Relaxed structures: In2Ge2O7

In In2Ge2O7, one In atom in 6 was replaced by Ni, W or Pt. All runs used one cell of 33 atoms, in which the atoms and the lattice relaxed.

In2Ge2O7 (C2/m), relaxed in HSEsol:
{"group": "C2/m", "cell": {"a": 6.612, "b": 8.771, "c": 4.918, "beta": 102.35}, "sites": [["Ge", "4i", 0.2354, 0, 0.406], ["In", "4g", 0, 0.3075, 0], ["O", "2c", 0, 0, 0.5], ["O", "4i", 0.089, 0.5, 0.2739], ["O", "8j", 0.2395, 0.1654, 0.2101]]}

Ni substituting for In in In2Ge2O7 (C2/m), 1 in 6, spin-polarized, relaxed in PBEsol (doubtful):
{"group": "C2", "cell": {"a": 12.737, "b": 8.841, "c": 7.359, "beta": 90.29}, "sites": [["Ge", "4c", 0.0694, 0.671, 0.7182], ["Ge", "4c", 0.1125, 0.17, 0.6297], ["Ge", "4c", 0.2083, 0.1602, 0.0298], ["In", "2a", 0, 0.3679, 0], ["In", "4c", 0.1583, 0.8609, 0.324], ["In", "4c", 0.1643, 0.4766, 0.3435], ["Ni", "2a", 0, 0.9847, 0], ["O", "2b", 0, 0.2007, 0.5], ["O", "4c", 0.0069, 0.8396, 0.7876], ["O", "4c", 0.0078, 0.5095, 0.2297], ["O", "4c", 0.0626, 0.1648, 0.8575], ["O", "4c", 0.1062, 0.6752, 0.4862], ["O", "4c", 0.1375, 0.9894, 0.0834], ["O", "4c", 0.157, 0.3338, 0.1083], ["O", "4c", 0.172, 0.0016, 0.5575], ["O", "4c", 0.1801, 0.3381, 0.5747], ["O", "4c", 0.1892, 0.6175, 0.8169], ["O", "4c", 0.2283, 0.6653, 0.1835]]}

Ni substituting for In in In2Ge2O7 (C2/m), 1 in 6, spin-polarized, relaxed in r2SCAN+rVV10:
{"group": "C2", "cell": {"a": 12.986, "b": 8.629, "c": 7.356, "beta": 91.95}, "sites": [["Ge", "4c", 0.0705, 0.3235, 0.2888], ["Ge", "4c", 0.1058, 0.8412, 0.3717], ["Ge", "4c", 0.2166, 0.8361, 0.9573], ["In", "2a", 0, 0.6349, 0], ["In", "4c", 0.1603, 0.5186, 0.6655], ["In", "4c", 0.1726, 0.1282, 0.6731], ["Ni", "2a", 0, 0.0243, 0], ["O", "2b", 0, 0.8848, 0.5], ["O", "4c", 0.0041, 0.4881, 0.7692], ["O", "4c", 0.0069, 0.1586, 0.2044], ["O", "4c", 0.0575, 0.8359, 0.1474], ["O", "4c", 0.1038, 0.3151, 0.5221], ["O", "4c", 0.146, 0.0057, 0.9101], ["O", "4c", 0.1554, 0.6615, 0.8982], ["O", "4c", 0.1668, 0.6683, 0.436], ["O", "4c", 0.1831, 0.0021, 0.428], ["O", "4c", 0.1915, 0.3679, 0.2071], ["O", "4c", 0.2216, 0.3272, 0.8291]]}

W substituting for In in In2Ge2O7 (C2/m), 1 in 6, spin-polarized, relaxed in r2SCAN:
{"group": "C2", "cell": {"a": 13.009, "b": 8.812, "c": 7.435, "beta": 92.37}, "sites": [["Ge", "4c", 0.0612, 0.3297, 0.292], ["Ge", "4c", 0.107, 0.837, 0.3761], ["Ge", "4c", 0.2238, 0.832, 0.9535], ["In", "2a", 0, 0.6334, 0], ["In", "4c", 0.1646, 0.5216, 0.667], ["In", "4c", 0.1685, 0.1348, 0.6675], ["O", "2b", 0, 0.8736, 0.5], ["O", "4c", 0.0028, 0.1652, 0.782], ["O", "4c", 0.0089, 0.4945, 0.7681], ["O", "4c", 0.053, 0.8311, 0.1551], ["O", "4c", 0.1043, 0.3249, 0.5193], ["O", "4c", 0.1481, 0.9943, 0.8984], ["O", "4c", 0.159, 0.6631, 0.8992], ["O", "4c", 0.1712, 0.6696, 0.4392], ["O", "4c", 0.1779, 0.3622, 0.1915], ["O", "4c", 0.1806, 0.9994, 0.4305], ["O", "4c", 0.2252, 0.3283, 0.8256], ["W", "2a", 0, 0.0178, 0]]}

W substituting for In in In2Ge2O7 (C2/m), 1 in 6, spin-polarized, relaxed in PBEsol (doubtful):
{"group": "C2", "cell": {"a": 13.295, "b": 8.708, "c": 7.498, "beta": 93.74}, "sites": [["Ge", "4c", 0.0816, 0.3291, 0.2931], ["Ge", "4c", 0.1021, 0.8481, 0.3816], ["Ge", "4c", 0.2149, 0.8362, 0.9475], ["In", "2a", 0, 0.6282, 0], ["In", "4c", 0.1555, 0.5092, 0.6738], ["In", "4c", 0.1991, 0.1226, 0.667], ["O", "2b", 0, 0.9113, 0.5], ["O", "4c", 0.0026, 0.4792, 0.7736], ["O", "4c", 0.0382, 0.1565, 0.1884], ["O", "4c", 0.0545, 0.8386, 0.1518], ["O", "4c", 0.1082, 0.3046, 0.5251], ["O", "4c", 0.1368, 0.0043, 0.8992], ["O", "4c", 0.1513, 0.662, 0.8969], ["O", "4c", 0.1542, 0.6679, 0.4451], ["O", "4c", 0.191, 0.9968, 0.4223], ["O", "4c", 0.2016, 0.3911, 0.2192], ["O", "4c", 0.2208, 0.3231, 0.8411], ["W", "2a", 0, 0.0216, 0]]}

W substituting for In in In2Ge2O7 (C2/m), 1 in 6, spin-polarized, relaxed in r2SCAN+rVV10:
{"group": "C2", "cell": {"a": 12.955, "b": 8.759, "c": 7.439, "beta": 92.4}, "sites": [["Ge", "4c", 0.0615, 0.3293, 0.2936], ["Ge", "4c", 0.1066, 0.8376, 0.3752], ["Ge", "4c", 0.2242, 0.8315, 0.9543], ["In", "2a", 0, 0.6323, 0], ["In", "4c", 0.1643, 0.5225, 0.6674], ["In", "4c", 0.1687, 0.1333, 0.6674], ["O", "2b", 0, 0.8774, 0.5], ["O", "4c", 0.0028, 0.1642, 0.781], ["O", "4c", 0.0082, 0.4954, 0.7669], ["O", "4c", 0.0522, 0.8311, 0.155], ["O", "4c", 0.1041, 0.3246, 0.5207], ["O", "4c", 0.1484, 0.9949, 0.8999], ["O", "4c", 0.1593, 0.6613, 0.9016], ["O", "4c", 0.1706, 0.6692, 0.4386], ["O", "4c", 0.1791, 0.3619, 0.1948], ["O", "4c", 0.1806, 0.001, 0.4282], ["O", "4c", 0.2245, 0.328, 0.8255], ["W", "2a", 0, 0.0186, 0]]}

W substituting for In in In2Ge2O7 (C2/m), 1 in 6, spin-polarized, relaxed in HSEsol:
{"group": "C2", "cell": {"a": 12.887, "b": 8.745, "c": 7.375, "beta": 91.83}, "sites": [["Ge", "4c", 0.0594, 0.3297, 0.2936], ["Ge", "4c", 0.1082, 0.8364, 0.3745], ["Ge", "4c", 0.2234, 0.8326, 0.9545], ["In", "2a", 0, 0.6344, 0], ["In", "4c", 0.1652, 0.5229, 0.6667], ["In", "4c", 0.1678, 0.1363, 0.6677], ["O", "2b", 0, 0.8653, 0.5], ["O", "4c", 0.0038, 0.164, 0.7786], ["O", "4c", 0.0097, 0.4946, 0.7694], ["O", "4c", 0.0539, 0.8317, 0.154], ["O", "4c", 0.1033, 0.3265, 0.5206], ["O", "4c", 0.1492, 0.9959, 0.8984], ["O", "4c", 0.1584, 0.6639, 0.8986], ["O", "4c", 0.1726, 0.669, 0.4382], ["O", "4c", 0.176, 0.3582, 0.1891], ["O", "4c", 0.1801, 0.9996, 0.4325], ["O", "4c", 0.227, 0.3297, 0.8237], ["W", "2a", 0, 0.0182, 0]]}

Pt substituting for In in In2Ge2O7 (C2/m), 1 in 6, spin-polarized, relaxed in r2SCAN:
33
Lattice="5.5582 -0.069 4.8872 4.3207 -4.4317 -4.7674 4.2635 4.4428 -4.8285" pbc="T T T"
Ge 9.699 -0.006 -7.63
O 8.133 -0.271 -6.999
Ge 6.429 0.01 -6.748
O 10.669 -0.014 -6.168
O 6.273 1.537 -5.866
O 6.173 -1.466 -5.813
In 7.592 -2.679 -4.805
Pt 7.461 2.822 -4.761
O 5.639 -3.018 -3.776
O 5.678 2.952 -3.807
O 8.928 -1.465 -3.726
O 4.752 -0.009 -3.571
O 8.867 1.397 -3.641
O 11.333 -0.007 -3.486
Ge 8.564 -0.056 -2.727
O 7.006 -0.365 -2.039
Ge 5.259 -0.059 -1.884
O 3.14 0.139 -1.471
O 9.601 -0.043 -1.295
O 8.437 -2.971 -0.961
O 5.242 1.472 -1.012
O 8.47 2.906 -1.003
O 4.987 -1.581 -0.94
In 9.843 1.636 0.029
In 6.557 2.722 0.032
In 6.483 -2.759 0.083
In 9.823 -1.77 0.062
O 7.896 1.41 1.028
O 7.852 -1.475 1.088
O 3.815 -0.029 1.217
Ge 7.635 -0.009 2.015
O 6.114 0.052 2.808
Ge 4.366 -0.041 2.915

Pt substituting for In in In2Ge2O7 (C2/m), 1 in 6, spin-polarized, relaxed in PBEsol:
33
Lattice="5.5151 -0.0678 4.9164 4.2706 -4.4505 -4.7783 4.2166 4.4648 -4.8402" pbc="T T T"
Ge 9.575 -0.004 -7.648
O 8.047 -0.247 -6.909
Ge 6.301 0.016 -6.749
O 10.622 -0.02 -6.212
O 6.2 1.577 -5.878
O 6.094 -1.507 -5.843
In 7.508 -2.696 -4.816
Pt 7.383 2.845 -4.776
O 5.575 -3.021 -3.773
O 5.617 2.962 -3.805
O 8.836 -1.475 -3.724
O 8.76 1.418 -3.658
O 4.734 -0.013 -3.595
O 11.255 -0.003 -3.511
Ge 8.488 -0.046 -2.733
O 6.965 -0.346 -1.95
Ge 5.194 -0.055 -1.88
O 3.121 0.116 -1.473
O 9.592 -0.031 -1.321
O 8.341 -2.952 -0.964
O 5.177 1.506 -1.031
O 8.382 2.891 -1.003
O 4.931 -1.605 -0.948
In 6.496 2.728 0.044
In 6.421 -2.77 0.087
In 9.726 -1.779 0.082
In 9.753 1.646 0.051
O 7.776 -1.485 1.11
O 7.824 1.415 1.054
O 3.819 -0.038 1.19
Ge 7.543 -0.014 2.042
Ge 4.269 -0.044 2.937
O 6.045 0.063 2.888

Pt substituting for In in In2Ge2O7 (C2/m), 1 in 6, spin-polarized, relaxed in r2SCAN+rVV10:
33
Lattice="5.5458 -0.0647 4.8851 4.2934 -4.41 -4.7488 4.2396 4.4206 -4.8065" pbc="T T T"
Ge 9.633 -0.004 -7.581
O 8.091 -0.244 -6.892
Ge 6.367 0.01 -6.719
O 10.645 -0.014 -6.148
O 6.126 -1.485 -5.811
O 6.224 1.546 -5.848
In 7.552 -2.659 -4.784
Pt 7.419 2.806 -4.738
O 5.639 2.937 -3.775
O 5.61 -2.997 -3.748
O 8.886 -1.457 -3.695
O 4.758 -0.011 -3.571
O 8.828 1.399 -3.613
O 11.314 -0.002 -3.478
Ge 8.524 -0.049 -2.698
O 6.983 -0.356 -1.975
Ge 5.227 -0.056 -1.876
O 3.137 0.136 -1.469
O 9.591 -0.038 -1.288
O 8.395 -2.935 -0.964
O 5.214 1.485 -1.022
O 8.424 2.872 -1
O 4.956 -1.589 -0.949
In 9.801 1.637 0.048
In 6.528 2.704 0.044
In 6.458 -2.734 0.084
In 9.782 -1.767 0.079
O 7.824 -1.469 1.107
O 7.862 1.405 1.05
O 3.841 -0.03 1.198
Ge 7.594 -0.011 2.038
Ge 4.333 -0.042 2.912
O 6.092 0.04 2.862

Pt substituting for In in In2Ge2O7 (C2/m), 1 in 6, spin-polarized, relaxed in HSE06:
33
Lattice="5.5404 -0.0745 4.8761 4.3287 -4.4409 -4.7765 4.2663 4.4505 -4.841" pbc="T T T"
Ge 9.722 -0.014 -7.669
O 8.13 -0.297 -7.119
Ge 6.457 0.008 -6.763
O 10.64 -0.017 -6.176
O 6.307 1.52 -5.866
O 6.194 -1.443 -5.8
In 7.594 -2.694 -4.815
Pt 7.47 2.83 -4.775
O 5.642 -3.03 -3.797
O 8.924 -1.469 -3.754
O 5.696 2.957 -3.843
O 8.855 1.388 -3.67
O 4.713 -0.011 -3.556
O 11.285 -0.016 -3.486
Ge 8.567 -0.063 -2.755
O 6.997 -0.363 -2.099
Ge 5.265 -0.064 -1.884
O 3.122 0.135 -1.461
O 9.575 -0.047 -1.304
O 8.437 -2.999 -0.955
O 5.243 1.455 -0.999
O 8.475 2.928 -1.006
O 4.993 -1.567 -0.923
In 9.816 -1.771 0.042
In 9.838 1.626 0.008
In 6.554 2.728 0.022
In 6.474 -2.779 0.083
O 7.895 1.408 0.998
O 7.84 -1.48 1.062
O 3.755 -0.036 1.236
Ge 7.643 -0.012 1.984
O 6.096 0.071 2.721
Ge 4.369 -0.041 2.911

Pt substituting for In in In2Ge2O7 (C2/m), 1 in 6, spin-polarized, relaxed in HSEsol:
33
Lattice="5.4847 -0.0665 4.856 4.2683 -4.405 -4.7442 4.2139 4.4164 -4.8035" pbc="T T T"
Ge 9.589 -0.009 -7.602
O 8.029 -0.259 -6.988
Ge 6.337 0.011 -6.708
O 10.555 -0.016 -6.147
O 6.105 -1.456 -5.774
O 6.215 1.524 -5.821
In 7.499 -2.669 -4.779
Pt 7.374 2.808 -4.738
O 5.57 -3 -3.763
O 5.615 2.937 -3.802
O 8.817 -1.454 -3.716
O 8.747 1.389 -3.638
O 4.677 -0.011 -3.545
O 11.173 -0.006 -3.471
Ge 8.469 -0.053 -2.723
O 6.923 -0.346 -2.033
Ge 5.187 -0.059 -1.868
O 3.101 0.128 -1.456
O 9.509 -0.037 -1.302
O 8.33 -2.949 -0.953
O 5.176 1.463 -1.001
O 8.371 2.892 -0.993
O 4.929 -1.566 -0.923
In 9.723 1.624 0.027
In 6.478 2.707 0.032
In 6.401 -2.745 0.08
In 9.701 -1.755 0.058
O 7.802 1.402 1.014
O 7.753 -1.464 1.071
O 3.741 -0.036 1.21
Ge 7.545 -0.009 1.994
O 6.022 0.062 2.756
Ge 4.288 -0.038 2.9
